Relaxed structures: Ba8AuAg3

One point defect at a time was put into Ba8AuAg3: Au-on-Ag antisite; Ba vacancy (next to 2 Ag and 1 Au). The perfect cell has 24 atoms. Its lattice was held, and the atoms relaxed.

Ba8AuAg3 (R-3m), relaxed in r2SCAN:
{"group": "R-3m", "cell": {"a": 9.676, "c": 22.947}, "sites": [["Ag", "9d", 0, 0.5, 0.5], ["Au", "3b", 0, 0, 0.5], ["Ba", "6c", 0, 0, 0.2465], ["Ba", "18h", 0.0065, 0.5032, 0.2456]]}

Ba8AuAg3 (R-3m), relaxed in PBEsol:
{"group": "R-3m", "cell": {"a": 9.495, "c": 22.007}, "sites": [["Ag", "9d", 0, 0.5, 0.5], ["Au", "3b", 0, 0, 0.5], ["Ba", "6c", 0, 0, 0.2469], ["Ba", "18h", 0.0062, 0.5031, 0.2464]]}

A neutral Au-on-Ag antisite in Ba8AuAg3 (R-3m), 24-atom cell, relaxed in r2SCAN:
{"group": "C2/m", "cell": {"a": 16.759, "b": 9.676, "c": 16.286, "beta": 110.06}, "sites": [["Ag", "2a", 0, 0, 0], ["Ag", "4e", 0.25, 0.25, 0], ["Ag", "4f", 0.25, 0.25, 0.5], ["Au", "2b", 0, 0.5, 0], ["Au", "2c", 0, 0, 0.5], ["Au", "2d", 0, 0.5, 0.5], ["Ba", "4i", 0.124, 0, 0.3819], ["Ba", "4i", 0.1241, 0.5, 0.882], ["Ba", "4i", 0.1243, 0.5, 0.3826], ["Ba", "4i", 0.1266, 0, 0.88], ["Ba", "8j", 0.1191, 0.2499, 0.6164], ["Ba", "8j", 0.1212, 0.2548, 0.1187]]}

A neutral Au-on-Ag antisite in Ba8AuAg3 (R-3m), 24-atom cell, relaxed in PBEsol:
{"group": "C2/m", "cell": {"a": 16.445, "b": 9.495, "c": 15.662, "beta": 110.49}, "sites": [["Ag", "2a", 0, 0, 0], ["Ag", "4e", 0.25, 0.25, 0], ["Ag", "4f", 0.25, 0.25, 0.5], ["Au", "2b", 0, 0.5, 0], ["Au", "2c", 0, 0, 0.5], ["Au", "2d", 0, 0.5, 0.5], ["Ba", "4i", 0.1238, 0, 0.3808], ["Ba", "4i", 0.1238, 0.5, 0.8808], ["Ba", "4i", 0.1241, 0.5, 0.3816], ["Ba", "4i", 0.1263, 0, 0.8792], ["Ba", "8j", 0.1196, 0.2499, 0.6178], ["Ba", "8j", 0.1217, 0.2546, 0.12]]}

A neutral Ba vacancy (next to 2 Ag and 1 Au) in Ba8AuAg3 (R-3m), 24-atom cell, relaxed in r2SCAN:
23
Lattice="4.838 -8.3796 0 4.838 8.3796 0 -4.838 -2.7932 15.2981" pbc="T T T"
Ba 4.885 -5.531 1.944
Ba 7.232 -1.465 1.944
Ba 4.834 2.796 1.94
Ba 2.476 -1.429 2.06
Ag 7.279 1.384 3.738
Au 4.882 -2.819 3.794
Ag 2.427 1.416 3.806
Ag 4.826 5.57 3.806
Ba 2.482 -4.181 5.589
Ba 4.862 -0.059 5.589
Ba -0.01 0.006 5.635
Ba 2.396 4.203 5.633
Ba 4.849 -2.799 9.67
Ba 0.034 -2.709 9.695
Ba 2.363 1.325 9.695
Ba 2.326 -6.929 9.784
Ag -2.382 -4.211 11.441
Au -0.097 0.056 11.406
Ag 2.438 -4.017 11.641
Ag 4.697 -0.103 11.641
Ba 0 -5.587 13.31
Ba -2.331 -1.406 13.259
Ba 0.052 2.721 13.259

A neutral Ba vacancy (next to 2 Ag and 1 Au) in Ba8AuAg3 (R-3m), 24-atom cell, relaxed in PBEsol:
23
Lattice="4.7474 -8.2227 0 4.7474 8.2227 0 -4.7474 -2.7409 14.6715" pbc="T T T"
Ba 4.775 -5.442 1.82
Ba 7.1 -1.414 1.82
Ba 4.761 2.733 1.825
Ba 2.428 -1.402 1.938
Au 4.792 -2.767 3.611
Ag 2.381 1.388 3.625
Ag 7.142 1.359 3.591
Ag 4.736 5.467 3.625
Ba 2.435 -4.097 5.368
Ba 4.766 -0.06 5.368
Ba -0.006 0.003 5.41
Ba 2.354 4.123 5.402
Ba 0.061 -2.658 9.278
Ba 4.748 -2.741 9.263
Ba 2.332 1.277 9.278
Ba 2.264 -6.789 9.433
Ag -2.328 -4.138 10.936
Au -0.073 0.042 10.961
Ag 2.399 -3.873 11.249
Ag 4.553 -0.141 11.249
Ba -2.287 -1.396 12.732
Ba 0.066 2.679 12.732
Ba -0.011 -5.475 12.787
